Relaxed structures: Y2O3

In Y2O3, every O atom was replaced by S or Se. Each began in the structure of Y2O3, and the atoms and the lattice relaxed within its symmetry.

Y2O3 (P-3m1), relaxed in GAM (VASP):
{"group": "P-3m1", "cell": {"a": 3.675, "c": 5.99}, "sites": [["O", "1a", 0, 0, 0], ["O", "2d", "1/3", "2/3", 0.6469], ["Y", "2d", "1/3", "2/3", 0.2507]]}

Y2O3 (P-3m1), relaxed in HSE12 (our DFT code):
{"group": "P-3m1", "cell": {"a": 3.641, "c": 5.832}, "sites": [["O", "1a", 0, 0, 0], ["O", "2d", "1/3", "2/3", 0.6468], ["Y", "2d", "1/3", "2/3", 0.2496]]}

Y2S3 (P-3m1), relaxed in rVV10 (our DFT code):
{"group": "P-3m1", "cell": {"a": 4.346, "c": 7.28}, "sites": [["S", "1a", 0, 0, 0], ["S", "2d", "1/3", "2/3", 0.641], ["Y", "2d", "1/3", "2/3", 0.239]]}

Y2S3 (P-3m1), relaxed in HSE12 (our DFT code):
{"group": "P-3m1", "cell": {"a": 4.332, "c": 7.172}, "sites": [["S", "1a", 0, 0, 0], ["S", "2d", "1/3", "2/3", 0.6415], ["Y", "2d", "1/3", "2/3", 0.2412]]}

Y2Se3 (P-3m1), relaxed in HSE12 (our DFT code):
{"group": "P-3m1", "cell": {"a": 4.439, "c": 7.861}, "sites": [["Se", "1a", 0, 0, 0], ["Se", "2d", "1/3", "2/3", 0.6406], ["Y", "2d", "1/3", "2/3", 0.2313]]}

Y2Se3 (P-3m1), relaxed in LDA (CP2K):
{"group": "P-3m1", "cell": {"a": 4.393, "c": 7.484}, "sites": [["Se", "1a", 0, 0, 0], ["Se", "2d", "1/3", "2/3", 0.6358], ["Y", "2d", "1/3", "2/3", 0.2323]]}
